Relaxed structures: Li2MgZnH6

Hydrostatic pressure was applied to Li2MgZnH6. The atoms and the lattice relaxed at each pressure.

Li2MgZnH6 (R3), relaxed in N12 (VASP):
{"group": "R3", "cell": {"a": 4.796, "c": 12.882}, "sites": [["H", "9b", 0.0365, 0.3449, 0.2721], ["H", "9b", 0.0423, 0.6726, 0.7744], ["Li", "3a", 0, 0, 0.004], ["Li", "3a", 0, 0, 0.4976], ["Mg", "3a", 0, 0, 0.7122], ["Zn", "3a", 0, 0, 0.2135]]}

Li2MgZnH6 (R3), relaxed in PBEsol+D3 (GPAW):
{"group": "R3", "cell": {"a": 4.815, "c": 12.768}, "sites": [["H", "9b", 0.0043, 0.7112, 0.8907], ["H", "9b", 0.0095, 0.3713, 0.0608], ["Li", "3a", 0, 0, 0.0001], ["Li", "3a", 0, 0, 0.5015], ["Mg", "3a", 0, 0, 0.2868], ["Zn", "3a", 0, 0, 0.7899]]}

Li2MgZnH6 (R3), relaxed in r2SCANh (our DFT code):
{"group": "R3", "cell": {"a": 4.847, "c": 13.031}, "sites": [["H", "9b", 0.0392, 0.3418, 0.2728], ["H", "9b", 0.0455, 0.6785, 0.7763], ["Li", "3a", 0, 0, 0.0023], ["Li", "3a", 0, 0, 0.498], ["Mg", "3a", 0, 0, 0.7099], ["Zn", "3a", 0, 0, 0.2096]]}

Li2MgZnH6 (R3), relaxed in rev-vdW-DF2 (CP2K):
{"group": "R3", "cell": {"a": 4.9, "c": 13.11}, "sites": [["H", "9b", 0.0069, 0.7097, 0.8918], ["H", "9b", 0.0103, 0.3704, 0.0615], ["Li", "3a", 0, 0, 0.5042], ["Li", "3a", 0, 0, 0.9972], ["Mg", "3a", 0, 0, 0.2864], ["Zn", "3a", 0, 0, 0.7855]]}

Li2MgZnH6 (R3), at 3 GPa, relaxed in r2SCAN (our DFT code):
{"group": "R3", "cell": {"a": 4.758, "c": 12.771}, "sites": [["H", "9b", 0.0059, 0.7089, 0.8905], ["H", "9b", 0.0101, 0.3697, 0.0605], ["Li", "3a", 0, 0, 0.5012], ["Li", "3a", 0, 0, 0.9987], ["Mg", "3a", 0, 0, 0.2891], ["Zn", "3a", 0, 0, 0.7907]]}

Li2MgZnH6 (R3), at 3 GPa, relaxed in PBEsol (our DFT code):
{"group": "R3", "cell": {"a": 4.743, "c": 12.665}, "sites": [["H", "9b", 0.0018, 0.7092, 0.1087], ["H", "9b", 0.0353, 0.3448, 0.2722], ["Li", "3a", 0, 0, 0.0007], ["Li", "3a", 0, 0, 0.5001], ["Mg", "3a", 0, 0, 0.7136], ["Zn", "3a", 0, 0, 0.2098]]}

Li2MgZnH6 (R3), at 3 GPa, relaxed in N12 (VASP):
{"group": "R3", "cell": {"a": 4.71, "c": 12.605}, "sites": [["H", "9b", 0.0001, 0.7058, 0.1075], ["H", "9b", 0.034, 0.348, 0.2721], ["Li", "3a", 0, 0, 0.0029], ["Li", "3a", 0, 0, 0.4984], ["Mg", "3a", 0, 0, 0.7133], ["Zn", "3a", 0, 0, 0.2133]]}

Li2MgZnH6 (R3), at 3 GPa, relaxed in PBEsol+D3 (GPAW):
{"group": "R3", "cell": {"a": 4.722, "c": 12.509}, "sites": [["H", "9b", 0.0038, 0.7103, 0.1083], ["H", "9b", 0.0348, 0.3461, 0.2722], ["Li", "3a", 0, 0, 0.5], ["Li", "3a", 0, 0, 0.9998], ["Mg", "3a", 0, 0, 0.7148], ["Zn", "3a", 0, 0, 0.2106]]}

Li2MgZnH6 (R3), at 3 GPa, relaxed in r2SCANh (our DFT code):
{"group": "R3", "cell": {"a": 4.755, "c": 12.768}, "sites": [["H", "9b", 0.0055, 0.7082, 0.8908], ["H", "9b", 0.0111, 0.3694, 0.0605], ["Li", "3a", 0, 0, 0.5012], ["Li", "3a", 0, 0, 0.9985], ["Mg", "3a", 0, 0, 0.2891], ["Zn", "3a", 0, 0, 0.7903]]}

Li2MgZnH6 (R3), at 3 GPa, relaxed in HSE06 (VASP):
{"group": "R3", "cell": {"a": 4.758, "c": 12.772}, "sites": [["H", "9b", 0.0348, 0.3477, 0.2726], ["H", "9b", 0.0393, 0.6689, 0.775], ["Li", "3a", 0, 0, 0.0024], ["Li", "3a", 0, 0, 0.4991], ["Mg", "3a", 0, 0, 0.7117], ["Zn", "3a", 0, 0, 0.2111]]}

Li2MgZnH6 (R3), at 3 GPa, relaxed in rev-vdW-DF2 (CP2K):
{"group": "R3", "cell": {"a": 4.803, "c": 12.768}, "sites": [["H", "9b", 0.0144, 0.3682, 0.0618], ["H", "9b", 0.0411, 0.6691, 0.5593], ["Li", "3a", 0, 0, 0.5023], ["Li", "3a", 0, 0, 0.9995], ["Mg", "3a", 0, 0, 0.2826], ["Zn", "3a", 0, 0, 0.7854]]}

Li2MgZnH6 (R3), at 6 GPa, relaxed in r2SCAN (our DFT code):
{"group": "R3", "cell": {"a": 4.683, "c": 12.548}, "sites": [["H", "9b", 0.034, 0.3459, 0.2727], ["H", "9b", 0.0389, 0.6668, 0.7756], ["Li", "3a", 0, 0, 0.0009], ["Li", "3a", 0, 0, 0.4996], ["Mg", "3a", 0, 0, 0.712], ["Zn", "3a", 0, 0, 0.2097]]}

Li2MgZnH6 (R3), at 6 GPa, relaxed in PBEsol (our DFT code):
{"group": "R3", "cell": {"a": 4.668, "c": 12.425}, "sites": [["H", "9b", 0.0144, 0.3665, 0.0613], ["H", "9b", 0.0458, 0.6755, 0.5588], ["Li", "3a", 0, 0, 0.4989], ["Li", "3a", 0, 0, 0.9998], ["Mg", "3a", 0, 0, 0.2846], ["Zn", "3a", 0, 0, 0.7895]]}

Li2MgZnH6 (R3), at 6 GPa, relaxed in N12 (VASP):
{"group": "R3", "cell": {"a": 4.639, "c": 12.371}, "sites": [["H", "9b", 0.0057, 0.7086, 0.107], ["H", "9b", 0.0325, 0.3512, 0.272], ["Li", "3a", 0, 0, 0.0023], ["Li", "3a", 0, 0, 0.4993], ["Mg", "3a", 0, 0, 0.7147], ["Zn", "3a", 0, 0, 0.2137]]}

Li2MgZnH6 (R3), at 6 GPa, relaxed in PBEsol+D3 (GPAW):
{"group": "R3", "cell": {"a": 4.645, "c": 12.286}, "sites": [["H", "9b", 0.0112, 0.7137, 0.1073], ["H", "9b", 0.0324, 0.3491, 0.272], ["Li", "3a", 0, 0, 0.5013], ["Li", "3a", 0, 0, 0.9999], ["Mg", "3a", 0, 0, 0.7166], ["Zn", "3a", 0, 0, 0.2113]]}

Li2MgZnH6 (R3), at 6 GPa, relaxed in r2SCANh (our DFT code):
{"group": "R3", "cell": {"a": 4.681, "c": 12.545}, "sites": [["H", "9b", 0.0002, 0.7051, 0.1087], ["H", "9b", 0.0337, 0.3469, 0.2726], ["Li", "3a", 0, 0, 0.0012], ["Li", "3a", 0, 0, 0.4996], ["Mg", "3a", 0, 0, 0.712], ["Zn", "3a", 0, 0, 0.2101]]}

Li2MgZnH6 (R3), at 6 GPa, relaxed in HSE06 (VASP):
{"group": "R3", "cell": {"a": 4.683, "c": 12.54}, "sites": [["H", "9b", 0.0155, 0.3163, 0.3943], ["H", "9b", 0.0399, 0.6705, 0.5589], ["Li", "3a", 0, 0, 0.5], ["Li", "3a", 0, 0, 0.998], ["Mg", "3a", 0, 0, 0.287], ["Zn", "3a", 0, 0, 0.7884]]}

Li2MgZnH6 (R3), at 6 GPa, relaxed in rev-vdW-DF2 (CP2K):
{"group": "R3", "cell": {"a": 4.724, "c": 12.522}, "sites": [["H", "9b", 0.0155, 0.3163, 0.3951], ["H", "9b", 0.0437, 0.6747, 0.5596], ["Li", "3a", 0, 0, 0.5013], ["Li", "3a", 0, 0, 0.9999], ["Mg", "3a", 0, 0, 0.2819], ["Zn", "3a", 0, 0, 0.7859]]}

Li2MgZnH6 (R3), at 12 GPa, relaxed in r2SCAN (our DFT code):
{"group": "R3", "cell": {"a": 4.564, "c": 12.175}, "sites": [["H", "9b", 0.0102, 0.7103, 0.1077], ["H", "9b", 0.0305, 0.3506, 0.2722], ["Li", "3a", 0, 0, 0.0007], ["Li", "3a", 0, 0, 0.5011], ["Mg", "3a", 0, 0, 0.7145], ["Zn", "3a", 0, 0, 0.211]]}

Li2MgZnH6 (R3), at 12 GPa, relaxed in PBEsol (our DFT code):
{"group": "R3", "cell": {"a": 4.549, "c": 12.024}, "sites": [["H", "9b", 0.0101, 0.3132, 0.3949], ["H", "9b", 0.0526, 0.6888, 0.5608], ["Li", "3a", 0, 0, 0.0003], ["Li", "3a", 0, 0, 0.4969], ["Mg", "3a", 0, 0, 0.2805], ["Zn", "3a", 0, 0, 0.7881]]}

Li2MgZnH6 (R3), at 12 GPa, relaxed in N12 (VASP):
{"group": "R3", "cell": {"a": 4.528, "c": 11.977}, "sites": [["H", "9b", 0.0064, 0.3096, 0.3952], ["H", "9b", 0.0477, 0.6832, 0.561], ["Li", "3a", 0, 0, 0.4989], ["Li", "3a", 0, 0, 0.9985], ["Mg", "3a", 0, 0, 0.282], ["Zn", "3a", 0, 0, 0.7849]]}

Li2MgZnH6 (R3), at 12 GPa, relaxed in PBEsol+D3 (GPAW):
{"group": "R3", "cell": {"a": 4.525, "c": 11.91}, "sites": [["H", "9b", 0.0241, 0.72, 0.1053], ["H", "9b", 0.0292, 0.3546, 0.2715], ["Li", "3a", 0, 0, 0.5035], ["Li", "3a", 0, 0, 0.9999], ["Mg", "3a", 0, 0, 0.7204], ["Zn", "3a", 0, 0, 0.2127]]}

Li2MgZnH6 (R3), at 12 GPa, relaxed in r2SCANh (our DFT code):
{"group": "R3", "cell": {"a": 4.562, "c": 12.174}, "sites": [["H", "9b", 0.012, 0.3152, 0.3945], ["H", "9b", 0.0433, 0.6771, 0.5592], ["Li", "3a", 0, 0, 0.4989], ["Li", "3a", 0, 0, 0.999], ["Mg", "3a", 0, 0, 0.2855], ["Zn", "3a", 0, 0, 0.7887]]}

Li2MgZnH6 (R3), at 12 GPa, relaxed in HSE06 (VASP):
{"group": "R3", "cell": {"a": 4.566, "c": 12.151}, "sites": [["H", "9b", 0.0146, 0.7121, 0.1064], ["H", "9b", 0.0292, 0.3554, 0.2718], ["Li", "3a", 0, 0, 0.0016], ["Li", "3a", 0, 0, 0.5014], ["Mg", "3a", 0, 0, 0.716], ["Zn", "3a", 0, 0, 0.2131]]}
